Relaxed structures: BaBiBO4

One point defect at a time was put into BaBiBO4: B vacancy; O vacancy (site 1 of 3). The perfect cell has 28 atoms. Its lattice was held, and the atoms relaxed.

BaBiBO4 (P-1), relaxed in HSE06:
{"group": "P-1", "cell": {"a": 5.15, "b": 6.573, "c": 7.16, "alpha": 99.87, "beta": 111.08, "gamma": 90.0}, "sites": [["B", "2i", 0.1115, 0.6698, 0.2231], ["Ba", "2i", 0.175, 0.2085, 0.3501], ["Bi", "2i", 0.4457, 0.2395, 0.8914], ["O", "2i", 0.0458, 0.8074, 0.0917], ["O", "2i", 0.0888, 0.4004, 0.714], ["O", "2i", 0.3409, 0.9782, 0.6817], ["O", "2i", 0.3747, 0.5996, 0.286]]}

BaBiBO4 (P-1), relaxed in PBEsol:
{"group": "P-1", "cell": {"a": 5.142, "b": 6.522, "c": 6.933, "alpha": 100.71, "beta": 111.77, "gamma": 90.0}, "sites": [["B", "2i", 0.1084, 0.6669, 0.2168], ["Ba", "2i", 0.1773, 0.2114, 0.3546], ["Bi", "2i", 0.4577, 0.2412, 0.9155], ["O", "2i", 0.0397, 0.805, 0.0793], ["O", "2i", 0.0924, 0.4027, 0.7181], ["O", "2i", 0.3497, 0.9654, 0.6994], ["O", "2i", 0.3744, 0.5973, 0.2819]]}

BaBiBO4 (P-1), relaxed in r2SCAN:
{"group": "P-1", "cell": {"a": 5.163, "b": 6.571, "c": 7.076, "alpha": 100.4, "beta": 111.4, "gamma": 90.0}, "sites": [["B", "2i", 0.1101, 0.6689, 0.2201], ["Ba", "2i", 0.1756, 0.2105, 0.3512], ["Bi", "2i", 0.4503, 0.2395, 0.9008], ["O", "2i", 0.0436, 0.8066, 0.0869], ["O", "2i", 0.0902, 0.401, 0.7167], ["O", "2i", 0.343, 0.9738, 0.6859], ["O", "2i", 0.3736, 0.5989, 0.2832]]}

A neutral B vacancy in BaBiBO4 (P-1), 28-atom cell, spin-polarized, relaxed in HSE06:
27
Lattice="6.6803 -2.5749 0.056 -1.2615 5.1498 6.4509 -1.2615 -5.1498 6.4509" pbc="T T T"
O 5.672 -2.574 1.213
Ba 1.996 0.173 1.556
B 4.629 -2.552 2.135
O 4.193 -3.764 2.568
O 4.127 -1.354 2.568
O 0.424 -1.624 2.96
O 1.423 1.145 4.415
Bi -0.27 2.21 4.812
Bi -0.243 -2.583 4.88
Ba 3.342 -2.701 5.149
O -0.498 0.004 5.271
O 3.175 -5.125 6.387
O 3.567 0.021 6.369
O 1.046 -2.371 6.456
O -0.141 2.516 6.931
O 4.788 -2.804 7.646
Ba 0.876 0.002 7.672
Bi 4.335 -5.111 8.006
Bi 4.665 0.32 7.974
B 3.854 -2.528 8.59
O 3.107 -3.598 9.069
O 3.648 -1.267 9.082
O -0.055 1.146 10.449
O -0.079 -1.236 10.623
B -0.576 -0.018 10.993
Ba 2.218 -2.508 11.457
O -1.63 0.132 11.863

A neutral B vacancy in BaBiBO4 (P-1), 28-atom cell, spin-polarized, relaxed in PBEsol:
27
Lattice="6.4387 -2.5712 -0.0186 -1.2872 5.1424 6.3942 -1.2872 -5.1424 6.3942" pbc="T T T"
O 5.533 -2.544 1.153
Ba 1.937 0.21 1.45
B 4.508 -2.52 2.1
O 4.054 -3.733 2.541
O 4.02 -1.314 2.549
O 0.512 -1.591 2.979
O 1.298 1.1 4.194
Bi -0.376 -2.459 4.827
Bi -0.407 2.162 4.763
Ba 3.119 -2.663 5.034
O -0.51 -0.076 5.19
O 3.037 -5.106 6.224
O 3.354 0.042 6.207
O 0.877 -2.423 6.485
O -0.08 2.47 6.889
O 4.513 -2.705 7.519
Ba 0.767 -0.042 7.718
Bi 4.469 0.293 7.846
Bi 4.203 -5.062 7.872
B 3.561 -2.494 8.477
O 2.879 -3.602 8.968
O 3.285 -1.232 8.959
O -0.221 1.119 10.317
O -0.25 -1.275 10.368
B -0.749 -0.061 10.823
Ba 2.011 -2.504 11.341
O -1.783 0.012 11.726

A neutral B vacancy in BaBiBO4 (P-1), 28-atom cell, spin-polarized, relaxed in r2SCAN:
27
Lattice="6.5882 -2.5813 0.0122 -1.2864 5.1626 6.444 -1.2864 -5.1626 6.444" pbc="T T T"
O 5.641 -2.57 1.192
Ba 1.971 0.202 1.496
B 4.601 -2.541 2.119
O 4.151 -3.75 2.56
O 4.106 -1.336 2.552
O 0.474 -1.623 2.984
O 1.365 1.116 4.295
Bi -0.342 2.17 4.805
Bi -0.314 -2.518 4.872
Ba 3.24 -2.671 5.091
O -0.488 -0.051 5.25
O 3.109 -5.129 6.325
O 3.465 0.04 6.308
O 0.965 -2.415 6.49
O -0.113 2.494 6.932
O 4.652 -2.741 7.603
Ba 0.816 -0.033 7.773
Bi 4.584 0.305 7.931
Bi 4.278 -5.091 7.955
B 3.703 -2.509 8.551
O 2.997 -3.606 9.033
O 3.449 -1.249 9.038
O -0.167 1.127 10.42
O -0.188 -1.262 10.525
B -0.694 -0.047 10.94
Ba 2.124 -2.509 11.439
O -1.74 0.058 11.823

A neutral O vacancy (site 1 of 3) in BaBiBO4 (P-1), 28-atom cell, relaxed in HSE06:
27
Lattice="6.6803 -2.5749 0.056 -1.2615 5.1498 6.4509 -1.2615 -5.1498 6.4509" pbc="T T T"
O 5.841 -2.573 1.314
Ba 2.085 0.029 1.278
B 4.79 -2.585 2.196
O 4.264 -1.391 2.624
O 4.295 -3.778 2.657
O 1.279 -1.217 3.696
O 1.133 1.135 4.012
B 0.754 -0.114 4.275
Bi -0.278 2.646 4.945
Bi -0.341 -2.182 4.963
Ba 3.182 -2.605 5.114
O 3.353 -5.156 6.342
O 3.404 0.017 6.347
O 0.788 -2.464 6.637
O 0.755 2.561 6.665
O 4.592 -2.577 7.698
Ba 0.867 0.021 7.922
Bi 4.407 -5.186 8.059
Bi 4.448 -0.025 8.069
B 3.534 -2.585 8.577
O 3.019 -3.775 9.029
O 3.013 -1.4 9.029
O -0.112 -1.234 10.336
O -0.14 1.156 10.384
B -0.65 -0.02 10.791
Ba 2.119 -2.568 11.59
O -1.714 -0.176 11.662

A neutral O vacancy (site 1 of 3) in BaBiBO4 (P-1), 28-atom cell, relaxed in PBEsol:
27
Lattice="6.4387 -2.5712 -0.0186 -1.2872 5.1424 6.3942 -1.2872 -5.1424 6.3942" pbc="T T T"
O 5.726 -2.564 1.254
Ba 2.001 0.03 1.27
B 4.615 -2.564 2.081
O 4.056 -1.359 2.445
O 4.096 -3.753 2.538
O 1.149 -1.197 3.599
O 1.022 1.105 4.226
B 0.603 -0.161 4.261
Ba 3.001 -2.554 4.902
Bi -0.671 -2.23 4.912
Bi -0.597 2.647 4.911
O 3.549 -5.062 6.073
O 3.6 0.014 6.085
O 0.349 -2.511 6.722
O 0.266 2.572 6.78
O 4.457 -2.584 7.629
Ba 0.744 0.003 7.855
Bi 4.397 -5.141 7.97
Bi 4.442 -0.02 7.99
B 3.327 -2.578 8.436
O 2.775 -1.39 8.834
O 2.796 -3.777 8.865
O -0.208 -1.28 10.229
O -0.199 1.122 10.268
B -0.737 -0.059 10.652
Ba 1.912 -2.528 11.347
O -1.847 -0.177 11.497

A neutral O vacancy (site 1 of 3) in BaBiBO4 (P-1), 28-atom cell, relaxed in r2SCAN:
27
Lattice="6.5882 -2.5813 0.0122 -1.2864 5.1626 6.444 -1.2864 -5.1626 6.444" pbc="T T T"
O 5.781 -2.577 1.277
Ba 2.053 0.036 1.273
B 4.721 -2.588 2.157
O 4.227 -3.786 2.618
O 4.192 -1.391 2.583
O 1.21 -1.22 3.674
O 1.066 1.137 4
B 0.686 -0.117 4.255
Bi -0.379 2.653 4.936
Bi -0.44 -2.199 4.958
Ba 3.112 -2.6 5.074
O 3.319 -5.155 6.276
O 3.374 0.012 6.28
O 0.704 -2.487 6.646
O 0.659 2.568 6.673
O 4.512 -2.588 7.665
Ba 0.8 0.018 7.898
Bi 4.361 -5.197 8.021
Bi 4.398 -0.025 8.036
B 3.446 -2.593 8.543
O 2.933 -3.786 8.998
O 2.923 -1.403 8.988
O -0.198 -1.244 10.304
O -0.212 1.152 10.35
B -0.726 -0.024 10.759
Ba 2.001 -2.565 11.535
O -1.794 -0.169 11.636
